Relaxed structures: Sn3Ge5Se5Te3

One point defect at a time was put into Sn3Ge5Se5Te3: Ge vacancy (site 1 of 5); Sn vacancy (next to 2 Se and 1 Te). The perfect cell has 32 atoms. Its lattice was held, and the atoms relaxed.

Sn3Ge5Se5Te3 (Pm), relaxed in rVV10:
{"group": "Pm", "cell": {"a": 9.268, "b": 4.173, "c": 11.812, "beta": 90.73}, "sites": [["Ge", "1a", 0.3321, 0, 0.3751], ["Ge", "1a", 0.4269, 0, 0.8732], ["Ge", "1a", 0.8133, 0, 0.3642], ["Ge", "1b", 0.0415, 0.5, 0.136], ["Ge", "1b", 0.7061, 0.5, 0.646], ["Se", "1a", 0.7636, 0, 0.1446], ["Se", "1b", 0.247, 0.5, 0.8499], ["Se", "1b", 0.5123, 0.5, 0.3564], ["Se", "1b", 0.7333, 0.5, 0.8645], ["Se", "1b", 0.9972, 0.5, 0.3508], ["Sn", "1a", 0.9394, 0, 0.8901], ["Sn", "1b", 0.2039, 0.5, 0.6118], ["Sn", "1b", 0.5598, 0.5, 0.1191], ["Te", "1a", 0.2478, 0, 0.1429], ["Te", "1a", 0.4995, 0, 0.642], ["Te", "1a", 0.9762, 0, 0.6335]]}

Sn3Ge5Se5Te3 (Pm), relaxed in r2SCAN+rVV10:
{"group": "Pm", "cell": {"a": 9.325, "b": 4.038, "c": 11.457, "beta": 90.45}, "sites": [["Ge", "1a", 0.3302, 0, 0.3806], ["Ge", "1a", 0.4305, 0, 0.8763], ["Ge", "1a", 0.8065, 0, 0.366], ["Ge", "1b", 0.0403, 0.5, 0.1334], ["Ge", "1b", 0.7109, 0.5, 0.6414], ["Se", "1a", 0.7534, 0, 0.1467], ["Se", "1b", 0.2572, 0.5, 0.8485], ["Se", "1b", 0.5029, 0.5, 0.3523], ["Se", "1b", 0.7424, 0.5, 0.8608], ["Se", "1b", 0.9846, 0.5, 0.3479], ["Sn", "1a", 0.9416, 0, 0.8934], ["Sn", "1b", 0.2081, 0.5, 0.6091], ["Sn", "1b", 0.5558, 0.5, 0.1136], ["Te", "1a", 0.2399, 0, 0.1488], ["Te", "1a", 0.5089, 0, 0.6447], ["Te", "1a", 0.9868, 0, 0.6365]]}

A neutral Ge vacancy (site 1 of 5) in Sn3Ge5Se5Te3 (Pm), 32-atom cell, relaxed in rVV10 (doubtful: the cells may differ in a second way, such as a distortion that only some of them made, so their differences needn't come from the stated change):
31
Lattice="0 -8.3467 0 9.2683 0 -0.0608 -0.074 4.1733 11.8118" pbc="T T T"
Te 3.259 -4.249 1.468
Se 7.867 -4.124 1.514
Ge 1.39 -2.087 1.541
Sn 5.67 -2.087 1.516
Se 7.867 -0.05 1.514
Te 3.259 0.076 1.468
Sn 5.995 -6.26 1.563
Ge 8.639 -4.193 4.147
Ge 8.639 0.019 4.147
Se 1.045 -6.26 4.217
Se 1.11 -2.087 4.226
Se 5.647 -6.26 4.408
Ge 3.919 -4.163 4.43
Se 5.629 -2.087 4.388
Ge 3.919 -0.01 4.43
Te 8.061 -4.16 7.175
Te 8.061 -0.013 7.175
Sn 1.042 2.087 7.179
Te 3.681 -4.179 7.378
Te 3.681 0.006 7.378
Sn 1.072 -2.087 7.479
Ge 5.696 -2.087 7.535
Ge 5.722 2.087 7.527
Se 5.852 -2.087 10.213
Se 5.838 2.087 10.211
Se 1.261 -2.087 10.325
Se 1.273 2.087 10.278
Ge 2.977 -4.186 10.409
Sn 7.847 -4.184 10.378
Ge 2.977 0.013 10.409
Sn 7.847 0.011 10.378

A neutral Ge vacancy (site 1 of 5) in Sn3Ge5Se5Te3 (Pm), 32-atom cell, relaxed in r2SCAN+rVV10 (doubtful: the cells may differ in a second way, such as a distortion that only some of them made, so their differences needn't come from the stated change):
31
Lattice="0 -8.0764 0 9.3253 0 -0.036 -0.0452 4.0382 11.4572" pbc="T T T"
Sn 5.955 -6.057 1.499
Te 3.301 -4.103 1.472
Se 7.788 -4.002 1.508
Ge 1.466 -2.019 1.496
Sn 5.671 -2.019 1.458
Se 7.788 -0.036 1.508
Te 3.301 0.065 1.472
Se 0.915 -6.057 4.01
Ge 8.619 -4.046 4.031
Ge 8.619 0.008 4.031
Se 1.018 -2.019 4.073
Se 5.628 -6.057 4.283
Ge 3.957 -4.023 4.33
Se 5.629 -2.019 4.27
Ge 3.957 -0.015 4.33
Sn 1.042 2.019 6.883
Te 8.19 -4.027 7.006
Te 8.19 -0.012 7.006
Te 3.811 -4.038 7.228
Sn 1.09 -2.019 7.238
Te 3.811 -0.001 7.228
Ge 5.776 -2.019 7.3
Ge 5.781 2.019 7.312
Se 6.041 -2.019 9.913
Se 1.429 2.019 9.936
Se 5.97 2.019 9.923
Se 1.361 -2.019 10.025
Sn 7.961 -4.062 10.103
Ge 3.042 -4.048 10.099
Ge 3.042 0.009 10.099
Sn 7.961 0.023 10.103

A neutral Sn vacancy (next to 2 Se and 1 Te) in Sn3Ge5Se5Te3 (Pm), 32-atom cell, relaxed in rVV10:
31
Lattice="0 -8.3467 0 9.2683 0 -0.0608 -0.074 4.1733 11.8118" pbc="T T T"
Sn 5.346 -6.238 1.439
Sn 5.346 -2.108 1.439
Ge 0.522 -6.272 1.496
Te 2.436 -4.173 1.536
Ge 0.522 -2.075 1.496
Te 2.495 0 1.54
Se 7.277 -4.173 1.568
Se 7.187 0 1.651
Se 0.203 -6.246 4.083
Se 0.203 -2.101 4.083
Se 4.837 -6.247 4.222
Ge 7.698 -4.173 4.156
Se 4.837 -2.099 4.222
Ge 3.138 -4.173 4.324
Ge 3.156 0 4.316
Ge 7.859 0 4.407
Sn 1.638 -2.067 7.347
Sn 1.638 2.067 7.347
Te 4.452 -4.173 7.367
Te 8.8 -4.173 7.379
Te 4.486 0 7.432
Te 8.768 0 7.415
Ge 6.352 -2.09 7.808
Ge 6.352 2.09 7.808
Se 2.097 -2.077 10.068
Se 2.097 2.077 10.068
Ge 3.916 -4.173 10.175
Ge 3.735 0 10.238
Se 6.401 -2.112 10.282
Se 6.401 2.112 10.282
Sn 8.26 -4.173 10.569

A neutral Sn vacancy (next to 2 Se and 1 Te) in Sn3Ge5Se5Te3 (Pm), 32-atom cell, relaxed in r2SCAN+rVV10:
31
Lattice="0 -8.0764 0 9.3253 0 -0.036 -0.0452 4.0382 11.4572" pbc="T T T"
Sn 5.171 -6.028 1.26
Sn 5.171 -2.049 1.26
Ge 0.318 -6.074 1.512
Ge 0.318 -2.003 1.512
Te 2.176 -4.038 1.594
Te 2.215 0 1.63
Se 7.037 -4.038 1.656
Se 6.981 0 1.687
Se 9.166 -6.065 3.966
Se 4.601 -6.049 3.984
Se 4.601 -2.027 3.984
Se 9.166 -2.011 3.966
Ge 7.472 -4.038 4.148
Ge 7.51 0 4.184
Ge 2.972 -4.038 4.252
Ge 2.991 0 4.267
Sn 1.797 -1.962 6.961
Sn 1.797 1.962 6.961
Te 4.903 -4.038 7.143
Te 4.864 0 7.207
Te 9.085 -4.038 7.294
Ge 6.72 -1.99 7.579
Ge 6.72 1.99 7.579
Te 9.138 0 7.723
Se 2.512 -2.042 9.619
Se 2.512 2.042 9.619
Ge 4.259 -4.038 9.826
Ge 4.081 0 9.877
Se 6.787 -2.005 9.976
Se 6.787 2.005 9.976
Sn 8.568 -4.038 10.303
